Relaxed structures: Ga14CuTe19

A second Cu atom was put on Te sites at different distances from the first, in Cu-doped Ga7Te10. All runs used one cell of 34 atoms, in which the atoms and the lattice relaxed.

Ga14CuTe19 (R3), relaxed in PBEsol:
{"group": "R3", "cell": {"a": 13.96, "c": 17.417}, "sites": [["Cu", "3a", 0, 0, 0.3803], ["Ga", "3a", 0, 0, 0.0692], ["Ga", "3a", 0, 0, 0.9299], ["Ga", "9b", 0.0096, 0.423, 0.2428], ["Ga", "9b", 0.014, 0.4299, 0.7438], ["Ga", "9b", 0.0681, 0.158, 0.288], ["Ga", "9b", 0.1979, 0.0873, 0.7279], ["Te", "3a", 0, 0, 0.661], ["Te", "9b", 0.0077, 0.6024, 0.997], ["Te", "9b", 0.0342, 0.47, 0.3932], ["Te", "9b", 0.0416, 0.8565, 0.1368], ["Te", "9b", 0.1319, 0.3673, 0.9302], ["Te", "9b", 0.1658, 0.0224, 0.4893], ["Te", "9b", 0.1847, 0.7136, 0.5374]]}

Ga7CuTe9 (P1), close pair, relaxed in PBEsol:
34
Lattice="7.2889 3.6944 5.9473 -7.1485 3.8122 5.6964 0.17 -7.8078 6.0318" pbc="T T T"
Ga 0.096 0.081 1.143
Ga -0.533 1.749 4.468
Te -3.149 2.275 4.465
Te 3.786 0.864 4.785
Ga -1.238 -0.756 4.86
Te -0.38 -3.258 5.088
Te 1.218 3.064 5.992
Te -3.614 -0.902 6.162
Ga 2.01 -0.843 6.183
Cu 0.174 0.647 6.502
Ga -3.252 2.604 7.116
Ga 4.679 0.829 7.272
Ga -1.342 -3.601 7.629
Te 0.705 -5.278 8.249
Te -5.546 2.286 8.248
Te 5.065 3.196 8.225
Cu -2.29 -1.412 8.306
Te -1.448 1.117 8.442
Te 2.851 -0.077 8.916
Te -5.25 -2.232 9.339
Te 0.784 5.034 9.291
Te 5.169 -3.531 9.625
Ga -1.13 3.322 10.103
Ga -2.723 -2.914 10.152
Ga 4.765 -1.034 10.404
Te -3.915 0.643 11.538
Te 0.319 -0.443 11.564
Te -0.289 3.165 12.647
Ga 2.439 0.56 12.821
Ga -1.674 0.918 12.772
Ga -0.003 -2.728 12.888
Te -2.631 -2.559 12.865
Te 3.937 -1.575 12.9
Ga 0.383 -0.369 16.381

Ga7CuTe9 (P1), close pair, relaxed in r2SCAN:
34
Lattice="7.4712 3.7704 6.0544 -7.3044 3.8692 5.7842 0.169 -7.947 6.1337" pbc="T T T"
Ga 0.106 0.05 1.13
Te -3.18 2.305 4.54
Ga -0.573 1.764 4.566
Ga -1.303 -0.794 4.941
Te 3.88 0.867 4.942
Te -0.423 -3.306 5.201
Te 1.152 3.156 6.04
Te -3.673 -0.968 6.303
Ga 2.09 -0.825 6.422
Cu 0.158 0.618 6.57
Ga -3.297 2.681 7.183
Ga 4.824 0.854 7.4
Ga -1.372 -3.729 7.737
Te -5.6 2.376 8.273
Te 0.626 -5.441 8.397
Cu -2.284 -1.508 8.421
Te 5.283 3.202 8.36
Te -1.499 1.209 8.556
Te 3.036 -0.023 9.104
Te 0.707 5.134 9.437
Te -5.343 -2.375 9.513
Te 5.357 -3.507 9.794
Ga -1.199 3.4 10.247
Ga -2.789 -3.024 10.273
Ga 4.92 -1.025 10.595
Te 0.35 -0.428 11.86
Te -3.978 0.717 11.854
Te -0.339 3.208 12.788
Te -2.639 -2.631 12.989
Ga -1.69 0.951 13.002
Ga -0.013 -2.768 13.101
Te 4.039 -1.547 13.067
Ga 2.518 0.58 13.067
Ga 0.387 -0.378 16.652

Ga7CuTe9 (P1), middle pair, relaxed in PBEsol:
34
Lattice="7.0954 3.4955 6.4246 -6.9431 4.1086 5.7977 0.6033 -8.0259 6.4077" pbc="T T T"
Ga -0.078 0.123 1.166
Cu -0.024 -2.937 4.39
Ga 1.482 -0.35 4.771
Te -2.809 2.239 4.946
Ga -0.198 1.665 5.139
Te 3.672 1.012 5.191
Cu -0.401 -0.834 6.085
Te 1.321 3.431 6.321
Te 1.533 -2.71 6.361
Te -2.882 -0.869 6.509
Ga -2.917 2.825 7.567
Ga 4.395 0.497 7.7
Ga -0.129 -3.804 8.125
Te -5.533 2.396 8.298
Te 4.615 3.032 8.558
Te 1.366 -5.813 8.988
Te -1.419 1.462 9.152
Te 2.97 -0.346 9.754
Te 0.782 5.325 9.78
Te -0.303 -1.969 9.89
Te -4.438 -2.194 10.118
Te 5.487 -3.618 10.303
Ga 4.824 1.467 10.65
Ga -1.078 3.589 10.58
Ga 5.328 -1.113 10.951
Ga -2.182 -3.136 11.147
Te 1.051 -0.211 12.695
Te -0.336 3.255 13.087
Ga -1.656 0.677 13.19
Te 4.801 -1.507 13.603
Ga 0.554 -2.616 13.657
Te -2.113 -2.542 13.747
Ga 3.154 0.485 14.08
Ga 0.722 -0.374 17.32

Ga7CuTe9 (P1), far pair, relaxed in PBEsol:
34
Lattice="6.8444 4.1911 6.0723 -6.7745 4.1228 6.0374 -0.0274 -8.1159 5.9152" pbc="T T T"
Ga -0.206 0.642 0.993
Te -0.574 -3.92 4.532
Ga -1.242 -1.306 4.68
Te 3.053 1.371 4.747
Ga 1.237 -0.674 4.783
Te -2.544 2.285 4.82
Te 2.501 -2.831 5.838
Te -3.386 -0.789 6.109
Te 1.363 4.105 6.189
Ga 0.046 1.637 6.537
Ga -0.765 -4.992 7.082
Ga 3.983 1.367 7.271
Ga -2.972 3.266 7.273
Cu 1.467 -1.548 7.704
Te -5.412 2.885 8.071
Te 4.529 3.717 8.352
Te -0.664 -2.729 8.508
Te 2.172 0.481 8.953
Te -1.399 2.141 9.009
Te 4.306 -3.317 9.361
Te -5.054 -2.288 9.36
Te 0.576 6.022 9.721
Ga -2.735 -3.199 10.213
Ga 3.934 -0.894 10.349
Cu -0.472 -4.388 10.449
Ga -1.331 4.327 10.423
Te 0.058 0.259 11.85
Te -2.756 -2.236 12.735
Te 3.391 -1.208 12.927
Ga 2.353 1.193 12.945
Ga -1.905 1.683 12.973
Te -0.618 3.978 12.976
Ga -0.127 -2.099 13.08
Ga -0.107 0.325 16.598

Ga7CuTe9 (P1), far pair, relaxed in r2SCAN:
34
Lattice="6.9466 4.3173 6.2402 -6.8955 4.2971 6.192 0.0074 -8.2977 5.9961" pbc="T T T"
Ga -0.245 0.625 0.967
Te -0.558 -4.014 4.608
Ga -1.197 -1.383 4.769
Ga 1.301 -0.729 4.795
Te 3.017 1.417 4.937
Te -2.65 2.445 5.018
Te 2.591 -2.808 5.992
Te -3.343 -0.891 6.216
Te 1.3 4.386 6.425
Ga 0.055 1.892 6.802
Ga -0.776 -5.158 7.133
Ga -3.033 3.496 7.438
Ga 4.012 1.395 7.456
Cu 1.526 -1.678 7.964
Te -5.466 3.126 8.245
Te 4.641 3.735 8.551
Te -0.568 -2.988 8.717
Te 2.242 0.421 9.137
Te -1.469 2.442 9.223
Te -5.046 -2.353 9.513
Te 4.469 -3.259 9.56
Te 0.43 6.303 9.944
Ga -2.719 -3.265 10.378
Ga 4.047 -0.844 10.573
Ga -1.47 4.61 10.671
Cu -0.456 -4.538 10.779
Te 0.062 0.406 12.194
Te -2.764 -2.208 12.879
Te 3.476 -1.134 13.152
Ga 2.426 1.268 13.245
Te -0.714 4.193 13.202
Ga -1.922 1.854 13.28
Ga -0.164 -1.993 13.355
Ga -0.07 0.451 16.948
